Relaxed structures: Ti6Ir7Al16

In Ti6Ir7Al16, one Al atom in 16 (13-fold site) was replaced by Zn, Ga or Cd. All runs used one cell of 29 atoms, in which the atoms and the lattice relaxed.

Ti6Ir7Al16 (Fm-3m), relaxed in r2SCAN (our DFT code):
{"group": "Fm-3m", "cell": {"a": 12.079}, "sites": [["Al", "32f", 0.1203, 0.1203, 0.1203], ["Al", "32f", 0.1582, 0.1582, 0.3418], ["Ir", "4a", 0, 0, 0], ["Ir", "24d", 0, 0.25, 0.25], ["Ti", "24e", 0, 0, 0.3224]]}

Ti6Ir7Al16 (Fm-3m), relaxed in PBEsol (our DFT code):
{"group": "Fm-3m", "cell": {"a": 12.051}, "sites": [["Al", "32f", 0.1203, 0.1203, 0.1203], ["Al", "32f", 0.1577, 0.1577, 0.3423], ["Ir", "4a", 0, 0, 0], ["Ir", "24d", 0, 0.25, 0.25], ["Ti", "24e", 0, 0, 0.3217]]}

Ti6Ir7Al16 (Fm-3m), relaxed in SOGGA (VASP):
{"group": "Fm-3m", "cell": {"a": 12.03}, "sites": [["Al", "32f", 0.1203, 0.1203, 0.1203], ["Al", "32f", 0.158, 0.158, 0.342], ["Ir", "4a", 0, 0, 0], ["Ir", "24d", 0, 0.25, 0.25], ["Ti", "24e", 0, 0, 0.3199]]}

Ti6Ir7Al16 (Fm-3m), relaxed in r2SCAN+D3(BJ)-ATM+SOC (our DFT code):
{"group": "Fm-3m", "cell": {"a": 12.036}, "sites": [["Al", "32f", 0.1203, 0.1203, 0.1203], ["Al", "32f", 0.1584, 0.1584, 0.3416], ["Ir", "4a", 0, 0, 0], ["Ir", "24d", 0, 0.25, 0.25], ["Ti", "24e", 0, 0, 0.3223]]}

Ti6Ir7Al16 (Fm-3m), relaxed in HSE06 (our DFT code):
{"group": "Fm-3m", "cell": {"a": 12.06}, "sites": [["Al", "32f", 0.1205, 0.1205, 0.1205], ["Al", "32f", 0.1578, 0.1578, 0.3422], ["Ir", "4a", 0, 0, 0], ["Ir", "24d", 0, 0.25, 0.25], ["Ti", "24e", 0, 0, 0.3255]]}

Ti6Ir7Al16 (Fm-3m), relaxed in HSE12 (our DFT code):
{"group": "Fm-3m", "cell": {"a": 12.042}, "sites": [["Al", "32f", 0.1206, 0.1206, 0.1206], ["Al", "32f", 0.1577, 0.1577, 0.3423], ["Ir", "4a", 0, 0, 0], ["Ir", "24d", 0, 0.25, 0.25], ["Ti", "24e", 0, 0, 0.3261]]}

Zn substituting for Al (13-fold site) in Ti6Ir7Al16 (Fm-3m), 1 in 16, relaxed in r2SCAN (our DFT code):
{"group": "R3m", "cell": {"a": 8.539, "c": 20.922}, "sites": [["Al", "3a", 0, 0, 0.12], ["Al", "3a", 0, 0, 0.3415], ["Al", "3a", 0, 0, 0.6581], ["Al", "9b", 0.0138, 0.5069, 0.626], ["Al", "9b", 0.0885, 0.5443, 0.8865], ["Al", "9b", 0.1728, 0.3456, 0.7067], ["Al", "9b", 0.2125, 0.425, 0.4477], ["Ir", "3a", 0, 0, 0.0012], ["Ir", "9b", 0.0001, 0.5001, 0.0004], ["Ir", "9b", 0.1691, 0.3383, 0.8326], ["Ti", "9b", 0.0951, 0.5476, 0.2259], ["Ti", "9b", 0.2155, 0.4311, 0.1076], ["Zn", "3a", 0, 0, 0.8792]]}

Zn substituting for Al (13-fold site) in Ti6Ir7Al16 (Fm-3m), 1 in 16, relaxed in PBEsol (our DFT code):
{"group": "R3m", "cell": {"a": 8.518, "c": 20.872}, "sites": [["Al", "3a", 0, 0, 0.12], ["Al", "3a", 0, 0, 0.3419], ["Al", "3a", 0, 0, 0.6574], ["Al", "9b", 0.0143, 0.5072, 0.6259], ["Al", "9b", 0.0872, 0.5436, 0.8864], ["Al", "9b", 0.1729, 0.3458, 0.7067], ["Al", "9b", 0.2119, 0.4238, 0.448], ["Ir", "3a", 0, 0, 0.0011], ["Ir", "9b", 0.0001, 0.5001, 0.0004], ["Ir", "9b", 0.169, 0.3381, 0.8326], ["Ti", "9b", 0.0933, 0.5467, 0.2262], ["Ti", "9b", 0.215, 0.43, 0.1073], ["Zn", "3a", 0, 0, 0.8792]]}

Zn substituting for Al (13-fold site) in Ti6Ir7Al16 (Fm-3m), 1 in 16, relaxed in SOGGA (VASP):
{"group": "R3m", "cell": {"a": 8.503, "c": 20.837}, "sites": [["Al", "3a", 0, 0, 0.12], ["Al", "3a", 0, 0, 0.3416], ["Al", "3a", 0, 0, 0.6577], ["Al", "9b", 0.0145, 0.5072, 0.6259], ["Al", "9b", 0.0881, 0.544, 0.8864], ["Al", "9b", 0.173, 0.346, 0.7067], ["Al", "9b", 0.2124, 0.4247, 0.4478], ["Ir", "3a", 0, 0, 0.0011], ["Ir", "9b", 0.0001, 0.5001, 0.0004], ["Ir", "9b", 0.1689, 0.3378, 0.8327], ["Ti", "9b", 0.0905, 0.5452, 0.2268], ["Ti", "9b", 0.2138, 0.4276, 0.1066], ["Zn", "3a", 0, 0, 0.8792]]}

Zn substituting for Al (13-fold site) in Ti6Ir7Al16 (Fm-3m), 1 in 16, relaxed in r2SCAN+D3(BJ)-ATM+SOC (our DFT code):
{"group": "R3m", "cell": {"a": 8.509, "c": 20.855}, "sites": [["Al", "3a", 0, 0, 0.12], ["Al", "3a", 0, 0, 0.3413], ["Al", "3a", 0, 0, 0.6584], ["Al", "9b", 0.0141, 0.507, 0.626], ["Al", "9b", 0.089, 0.5445, 0.8866], ["Al", "9b", 0.173, 0.3459, 0.7067], ["Al", "9b", 0.2128, 0.4257, 0.4476], ["Ir", "3a", 0, 0, 0.0012], ["Ir", "9b", 0.0001, 0.5001, 0.0004], ["Ir", "9b", 0.1691, 0.3382, 0.8326], ["Ti", "9b", 0.0953, 0.5476, 0.2259], ["Ti", "9b", 0.2154, 0.4308, 0.1075], ["Zn", "3a", 0, 0, 0.8793]]}

Zn substituting for Al (13-fold site) in Ti6Ir7Al16 (Fm-3m), 1 in 16, relaxed in HSE06 (our DFT code):
{"group": "R3m", "cell": {"a": 8.528, "c": 20.914}, "sites": [["Al", "3a", 0, 0, 0.1203], ["Al", "3a", 0, 0, 0.342], ["Al", "3a", 0, 0, 0.6576], ["Al", "9b", 0.0131, 0.5065, 0.626], ["Al", "9b", 0.0875, 0.5437, 0.8864], ["Al", "9b", 0.1724, 0.3447, 0.7068], ["Al", "9b", 0.2117, 0.4233, 0.4478], ["Ir", "3a", 0, 0, 0.0018], ["Ir", "9b", 0, 0.5, 0.0003], ["Ir", "9b", 0.1693, 0.3386, 0.8324], ["Ti", "9b", 0.1007, 0.5503, 0.2246], ["Ti", "9b", 0.2178, 0.4355, 0.1087], ["Zn", "3a", 0, 0, 0.8794]]}

Zn substituting for Al (13-fold site) in Ti6Ir7Al16 (Fm-3m), 1 in 16, relaxed in HSE12 (our DFT code):
{"group": "R3m", "cell": {"a": 8.516, "c": 20.888}, "sites": [["Al", "3a", 0, 0, 0.1204], ["Al", "3a", 0, 0, 0.3421], ["Al", "3a", 0, 0, 0.6577], ["Al", "9b", 0.0126, 0.5063, 0.6259], ["Al", "9b", 0.0873, 0.5436, 0.8864], ["Al", "9b", 0.1722, 0.3443, 0.7068], ["Al", "9b", 0.2114, 0.4228, 0.4478], ["Ir", "3a", 0, 0, 0.0018], ["Ir", "9b", 0.0001, 0.5, 0.0003], ["Ir", "9b", 0.1693, 0.3386, 0.8324], ["Ti", "9b", 0.1027, 0.5513, 0.2243], ["Ti", "9b", 0.218, 0.4361, 0.1089], ["Zn", "3a", 0, 0, 0.8794]]}

Ga substituting for Al (13-fold site) in Ti6Ir7Al16 (Fm-3m), 1 in 16, relaxed in r2SCAN (our DFT code):
{"group": "R3m", "cell": {"a": 8.542, "c": 20.927}, "sites": [["Al", "3a", 0, 0, 0.1201], ["Al", "3a", 0, 0, 0.3422], ["Al", "3a", 0, 0, 0.658], ["Al", "9b", 0.0116, 0.5058, 0.6268], ["Al", "9b", 0.0885, 0.5443, 0.886], ["Al", "9b", 0.173, 0.346, 0.7068], ["Al", "9b", 0.2108, 0.4215, 0.4472], ["Ga", "3a", 0, 0, 0.8793], ["Ir", "3a", 0, 0, 0], ["Ir", "9b", 0.0001, 0.5, 0], ["Ir", "9b", 0.1674, 0.3348, 0.8331], ["Ti", "9b", 0.0962, 0.5481, 0.2259], ["Ti", "9b", 0.2154, 0.4308, 0.1078]]}

Ga substituting for Al (13-fold site) in Ti6Ir7Al16 (Fm-3m), 1 in 16, relaxed in PBEsol (our DFT code):
{"group": "R3m", "cell": {"a": 8.521, "c": 20.881}, "sites": [["Al", "3a", 0, 0, 0.12], ["Al", "3a", 0, 0, 0.3426], ["Al", "3a", 0, 0, 0.6574], ["Al", "9b", 0.0118, 0.5059, 0.6268], ["Al", "9b", 0.0873, 0.5437, 0.8859], ["Al", "9b", 0.1731, 0.3461, 0.7068], ["Al", "9b", 0.2103, 0.4205, 0.4473], ["Ga", "3a", 0, 0, 0.8793], ["Ir", "3a", 0, 0, 0.9999], ["Ir", "9b", 0.0001, 0.5, 0], ["Ir", "9b", 0.1674, 0.3347, 0.8331], ["Ti", "9b", 0.0945, 0.5473, 0.2261], ["Ti", "9b", 0.2149, 0.4298, 0.1075]]}

Ga substituting for Al (13-fold site) in Ti6Ir7Al16 (Fm-3m), 1 in 16, relaxed in SOGGA (VASP):
{"group": "R3m", "cell": {"a": 8.506, "c": 20.845}, "sites": [["Al", "3a", 0, 0, 0.12], ["Al", "3a", 0, 0, 0.3423], ["Al", "3a", 0, 0, 0.6577], ["Al", "9b", 0.0119, 0.506, 0.6268], ["Al", "9b", 0.0882, 0.5441, 0.886], ["Al", "9b", 0.1731, 0.3462, 0.7068], ["Al", "9b", 0.2107, 0.4214, 0.4472], ["Ga", "3a", 0, 0, 0.8793], ["Ir", "3a", 0, 0, 0.9999], ["Ir", "9b", 0.0001, 0.5, 0], ["Ir", "9b", 0.1672, 0.3345, 0.8331], ["Ti", "9b", 0.0921, 0.546, 0.2267], ["Ti", "9b", 0.2138, 0.4276, 0.107]]}

Ga substituting for Al (13-fold site) in Ti6Ir7Al16 (Fm-3m), 1 in 16, relaxed in r2SCAN+D3(BJ)-ATM+SOC (our DFT code):
{"group": "R3m", "cell": {"a": 8.513, "c": 20.856}, "sites": [["Al", "3a", 0, 0, 0.12], ["Al", "3a", 0, 0, 0.342], ["Al", "3a", 0, 0, 0.6582], ["Al", "9b", 0.0117, 0.5059, 0.6268], ["Al", "9b", 0.0891, 0.5445, 0.8861], ["Al", "9b", 0.1731, 0.3462, 0.7068], ["Al", "9b", 0.211, 0.4221, 0.4471], ["Ga", "3a", 0, 0, 0.8793], ["Ir", "3a", 0, 0, 0], ["Ir", "9b", 0.0001, 0.5, 0], ["Ir", "9b", 0.1673, 0.3347, 0.8331], ["Ti", "9b", 0.0962, 0.5481, 0.2259], ["Ti", "9b", 0.2153, 0.4306, 0.1077]]}

Ga substituting for Al (13-fold site) in Ti6Ir7Al16 (Fm-3m), 1 in 16, relaxed in HSE06 (our DFT code):
{"group": "R3m", "cell": {"a": 8.529, "c": 20.9}, "sites": [["Al", "3a", 0, 0, 0.1202], ["Al", "3a", 0, 0, 0.3426], ["Al", "3a", 0, 0, 0.6576], ["Al", "9b", 0.0112, 0.5056, 0.6267], ["Al", "9b", 0.0875, 0.5438, 0.8859], ["Al", "9b", 0.1728, 0.3456, 0.7069], ["Al", "9b", 0.2102, 0.4204, 0.4473], ["Ga", "3a", 0, 0, 0.8792], ["Ir", "3a", 0, 0, 0.0001], ["Ir", "9b", 0.0001, 0.5, 0], ["Ir", "9b", 0.1675, 0.3349, 0.833], ["Ti", "9b", 0.1005, 0.5502, 0.2248], ["Ti", "9b", 0.2173, 0.4345, 0.1088]]}

Ga substituting for Al (13-fold site) in Ti6Ir7Al16 (Fm-3m), 1 in 16, relaxed in HSE12 (our DFT code):
{"group": "R3m", "cell": {"a": 8.517, "c": 20.87}, "sites": [["Al", "3a", 0, 0, 0.1203], ["Al", "3a", 0, 0, 0.3426], ["Al", "3a", 0, 0, 0.6575], ["Al", "9b", 0.0109, 0.5054, 0.6267], ["Al", "9b", 0.0873, 0.5437, 0.8859], ["Al", "9b", 0.1726, 0.3453, 0.7069], ["Al", "9b", 0.2101, 0.4202, 0.4473], ["Ga", "3a", 0, 0, 0.8791], ["Ir", "3a", 0, 0, 0], ["Ir", "9b", 0.0001, 0.5, 0], ["Ir", "9b", 0.1674, 0.3349, 0.833], ["Ti", "9b", 0.1013, 0.5506, 0.2246], ["Ti", "9b", 0.2179, 0.4358, 0.109]]}

Cd substituting for Al (13-fold site) in Ti6Ir7Al16 (Fm-3m), 1 in 16, relaxed in r2SCAN (our DFT code):
{"group": "R3m", "cell": {"a": 8.567, "c": 21.1}, "sites": [["Al", "3a", 0, 0, 0.1221], ["Al", "3a", 0, 0, 0.3423], ["Al", "3a", 0, 0, 0.6574], ["Al", "9b", 0.0115, 0.5058, 0.6275], ["Al", "9b", 0.0882, 0.5441, 0.8866], ["Al", "9b", 0.1719, 0.3438, 0.7068], ["Al", "9b", 0.211, 0.422, 0.4466], ["Cd", "3a", 0, 0, 0.8819], ["Ir", "3a", 0, 0, 0.0071], ["Ir", "9b", 0.1668, 0.3336, 0.333], ["Ir", "9b", 0.1711, 0.3422, 0.8313], ["Ti", "9b", 0.1009, 0.5504, 0.2242], ["Ti", "9b", 0.2143, 0.4286, 0.1071]]}

Cd substituting for Al (13-fold site) in Ti6Ir7Al16 (Fm-3m), 1 in 16, relaxed in PBEsol (our DFT code):
{"group": "R3m", "cell": {"a": 8.544, "c": 21.039}, "sites": [["Al", "3a", 0, 0, 0.122], ["Al", "3a", 0, 0, 0.3428], ["Al", "3a", 0, 0, 0.657], ["Al", "9b", 0.0126, 0.5063, 0.6272], ["Al", "9b", 0.0872, 0.5436, 0.8865], ["Al", "9b", 0.172, 0.344, 0.7067], ["Al", "9b", 0.2104, 0.4208, 0.447], ["Cd", "3a", 0, 0, 0.8817], ["Ir", "3a", 0, 0, 0.0068], ["Ir", "9b", 0.1668, 0.3335, 0.3331], ["Ir", "9b", 0.171, 0.342, 0.8314], ["Ti", "9b", 0.0994, 0.5497, 0.2246], ["Ti", "9b", 0.2135, 0.4271, 0.1068]]}

Cd substituting for Al (13-fold site) in Ti6Ir7Al16 (Fm-3m), 1 in 16, relaxed in SOGGA (VASP):
{"group": "R3m", "cell": {"a": 8.529, "c": 21.006}, "sites": [["Al", "3a", 0, 0, 0.1223], ["Al", "3a", 0, 0, 0.3425], ["Al", "3a", 0, 0, 0.6572], ["Al", "9b", 0.0132, 0.5066, 0.6272], ["Al", "9b", 0.0881, 0.544, 0.8867], ["Al", "9b", 0.1719, 0.3438, 0.7066], ["Al", "9b", 0.2109, 0.4218, 0.4469], ["Cd", "3a", 0, 0, 0.882], ["Ir", "3a", 0, 0, 0.0073], ["Ir", "9b", 0.1668, 0.3335, 0.3331], ["Ir", "9b", 0.1709, 0.3417, 0.8314], ["Ti", "9b", 0.098, 0.549, 0.2249], ["Ti", "9b", 0.2119, 0.4238, 0.1061]]}

Cd substituting for Al (13-fold site) in Ti6Ir7Al16 (Fm-3m), 1 in 16, relaxed in r2SCAN+D3(BJ)-ATM+SOC (our DFT code):
{"group": "R3m", "cell": {"a": 8.536, "c": 21.033}, "sites": [["Al", "3a", 0, 0, 0.122], ["Al", "3a", 0, 0, 0.3422], ["Al", "3a", 0, 0, 0.6575], ["Al", "9b", 0.0119, 0.506, 0.6276], ["Al", "9b", 0.0887, 0.5443, 0.8867], ["Al", "9b", 0.172, 0.344, 0.7067], ["Al", "9b", 0.2113, 0.4226, 0.4465], ["Cd", "3a", 0, 0, 0.882], ["Ir", "3a", 0, 0, 0.0069], ["Ir", "9b", 0.1668, 0.3335, 0.333], ["Ir", "9b", 0.171, 0.342, 0.8314], ["Ti", "9b", 0.1009, 0.5505, 0.2241], ["Ti", "9b", 0.214, 0.4281, 0.107]]}

Cd substituting for Al (13-fold site) in Ti6Ir7Al16 (Fm-3m), 1 in 16, relaxed in HSE06 (our DFT code):
{"group": "R3m", "cell": {"a": 8.553, "c": 21.076}, "sites": [["Al", "3a", 0, 0, 0.1221], ["Al", "3a", 0, 0, 0.3426], ["Al", "3a", 0, 0, 0.6567], ["Al", "9b", 0.0106, 0.5053, 0.6274], ["Al", "9b", 0.087, 0.5435, 0.8864], ["Al", "9b", 0.1716, 0.3432, 0.7069], ["Al", "9b", 0.2102, 0.4205, 0.4467], ["Cd", "3a", 0, 0, 0.8818], ["Ir", "3a", 0, 0, 0.007], ["Ir", "9b", 0.1668, 0.3336, 0.333], ["Ir", "9b", 0.1712, 0.3424, 0.8312], ["Ti", "9b", 0.1041, 0.552, 0.2232], ["Ti", "9b", 0.2173, 0.4346, 0.1084]]}

Cd substituting for Al (13-fold site) in Ti6Ir7Al16 (Fm-3m), 1 in 16, relaxed in HSE12 (our DFT code):
{"group": "R3m", "cell": {"a": 8.542, "c": 21.056}, "sites": [["Al", "3a", 0, 0, 0.1222], ["Al", "3a", 0, 0, 0.3426], ["Al", "3a", 0, 0, 0.657], ["Al", "9b", 0.0102, 0.5051, 0.6274], ["Al", "9b", 0.087, 0.5435, 0.8865], ["Al", "9b", 0.1714, 0.3429, 0.7069], ["Al", "9b", 0.2101, 0.4202, 0.4467], ["Cd", "3a", 0, 0, 0.8819], ["Ir", "3a", 0, 0, 0.0071], ["Ir", "9b", 0.1668, 0.3336, 0.333], ["Ir", "9b", 0.1712, 0.3424, 0.8312], ["Ti", "9b", 0.1061, 0.5531, 0.2229], ["Ti", "9b", 0.2172, 0.4344, 0.1085]]}
